Relaxed structures: RbC8

Films of RbC8 with (10-10) faces were cut to different thicknesses. Each has the bulk's composition, and bare surfaces. The in-plane lattice was held at the bulk's, and all atoms relaxed.

RbC8 (P6/mmm), relaxed in LDA (Quantum ESPRESSO):
{"group": "P6/mmm", "cell": {"a": 4.923, "c": 5.468}, "sites": [["C", "2c", "1/3", "2/3", 0], ["C", "6l", 0.1666, 0.3332, 0], ["Rb", "1b", 0, 0, 0.5]]}

The (10-10) surface of RbC8 (P6/mmm), 4.3 Å film, relaxed in LDA (Quantum ESPRESSO):
9
Lattice="4.923 0 0 0 5.4683 0 0 0 15.8486" pbc="T T F"
C 2.462 0 6.217
C 1.231 0 6.326
C 3.692 0 6.326
C 0 0 6.393
Rb 2.462 2.734 7.924
C 0 0 9.456
C 1.231 0 9.523
C 3.692 0 9.523
C 2.462 0 9.632

The (10-10) surface of RbC8 (P6/mmm), 8.5 Å film, relaxed in LDA (Quantum ESPRESSO):
18
Lattice="4.923 0 0 0 5.4683 0 0 0 20.1214" pbc="T T F"
Rb 2.462 2.734 5.516
C 0 0 6.499
C 2.462 0 6.501
C 1.23 0 7.197
C 3.693 0 7.197
C 1.23 0 8.648
C 3.693 0 8.648
C 0 0 9.348
C 2.462 0 9.347
C 0 0 10.775
C 2.462 0 10.773
C 1.232 0 11.474
C 3.691 0 11.474
C 1.232 0 12.925
C 3.691 0 12.925
C 0 0 13.62
C 2.462 0 13.622
Rb 0 2.734 14.605

The (10-10) surface of RbC8 (P6/mmm), 12.8 Å film, relaxed in LDA (Quantum ESPRESSO):
27
Lattice="4.923 0 0 0 5.4683 0 0 0 24.3942" pbc="T T F"
Rb 2.462 2.734 5.442
C 0 0 6.493
C 2.462 0 6.494
C 1.23 0 7.202
C 3.693 0 7.202
C 1.23 0 8.648
C 3.693 0 8.648
C 0 0 9.353
C 2.462 0 9.354
C 0 0 10.776
C 2.462 0 10.775
C 1.233 0 11.486
C 3.69 0 11.486
Rb 0 2.734 12.197
C 1.233 0 12.909
C 3.69 0 12.909
C 0 0 13.618
C 2.462 0 13.619
C 0 0 15.041
C 2.462 0 15.041
C 1.23 0 15.746
C 3.693 0 15.746
C 1.23 0 17.192
C 3.693 0 17.192
C 0 0 17.902
C 2.462 0 17.9
Rb 2.462 2.734 18.952

The (10-10) surface of RbC8 (P6/mmm), 17.1 Å film, relaxed in LDA (Quantum ESPRESSO):
36
Lattice="4.923 0 0 0 5.4683 0 0 0 28.6671" pbc="T T F"
Rb 2.462 2.734 5.441
C 0 0 6.493
C 2.462 0 6.494
C 1.23 0 7.201
C 3.693 0 7.201
C 1.231 0 8.648
C 3.692 0 8.648
C 0 0 9.352
C 2.462 0 9.352
C 0 0 10.776
C 2.462 0 10.777
C 1.233 0 11.483
C 3.69 0 11.483
Rb 0 2.734 11.958
C 1.232 0 12.914
C 3.691 0 12.914
C 0 0 13.616
C 2.462 0 13.617
C 0 0 15.05
C 2.462 0 15.051
C 1.23 0 15.754
C 3.693 0 15.754
Rb 2.462 2.734 16.709
C 1.229 0 17.184
C 3.694 0 17.184
C 0 0 17.89
C 2.462 0 17.891
C 0 0 19.315
C 2.462 0 19.315
C 1.231 0 20.019
C 3.692 0 20.019
C 1.232 0 21.466
C 3.691 0 21.466
C 0 0 22.173
C 2.462 0 22.174
Rb 0 2.734 23.226
